Crystal record: KCaAs (P4/nmm)

The starting structure is a calculated one, made by putting other elements into a structure from the Materials Project or the Crystallography Open Database and relaxing it with the learned potential PET-OMat.

VASP relaxed the cell in HSE06, with PBE PAW potentials (K_sv, Ca_sv, As), a 450 eV cutoff, Gaussian smearing of 0.02 eV, 25% exact exchange screened at 0.2 1/Å, Pulay mixing, and energies, forces and stresses corrected to twice the k-points along each axis by r2SCAN's change. A copy was also relaxed with r2SCAN (VASP) and the machine-learned potential PET-OMAD-S.

Computing times, on virtual CPUs of a shared Intel Xeon server
Method | k-points | One run
HSE06 (VASP) | 3×3×2 | 5.5 min on 1 CPU
r2SCAN (VASP) | 6×6×4 | 2.3 min on 1 CPU
r2SCAN+D3(BJ) (VASP) | 6×6×4 | 4.8 min on 1 CPU
TASK (VASP) | 6×6×4 | 13 min on 1 CPU
HSE03 (VASP) | 3×3×2 | 76 s on 2 CPUs
PET-OMAD-S | n/a | under 1 s on 1 CPU
One run is the wall time to compute the 6-atom cell from scratch, at fixed geometry with those k-points, plus any analysis of its bands, orbitals and charges, which differs between methods. Semilocal runs correct the energies, forces and stresses of HSE06 (VASP) for a coarse k-mesh, and a single run's time leaves them out.

The HSE06 k-mesh is coarse, which can put its gap about 0.05 eV off.

The crystal is tetragonal (P4/nmm). Its primitive cell in POSCAR format:
KCaAs
1.0
5.1183 0 0
0 5.1183 0
0 0 7.7024
K Ca As
2 2 2
Direct
0.5 0 0.3768
0 0.5 0.6232
0 0 0
0.5 0.5 0
0.5 0 0.8075
0 0.5 0.1925

Band gap (eV): HSE06 gives 2.03, r2SCAN gives 1.90
Formation energy (eV/atom): HSE06 gives −0.948, r2SCAN gives −1.039, PET-OMAD-S gives −0.849
Volume per atom (Å³): HSE06 gives 33.63, r2SCAN gives 33.42, PET-OMAD-S gives 32.56
Bulk modulus (GPa): PET-OMAD-S gives 22

In HSE06 the gap is indirect; the conduction edge is mainly As s and K s. TASK in the program VASP disagrees on the band gap, giving 3.43 eV. Local-orbital PBEsol in the program GPAW disagrees on the band gap, giving 1.18 eV.

At 0 K, PBEsol in the program GPAW finds no imaginary vibration at the zone centre, though PET-OMAD-S finds a vibration that is very soft or unstable.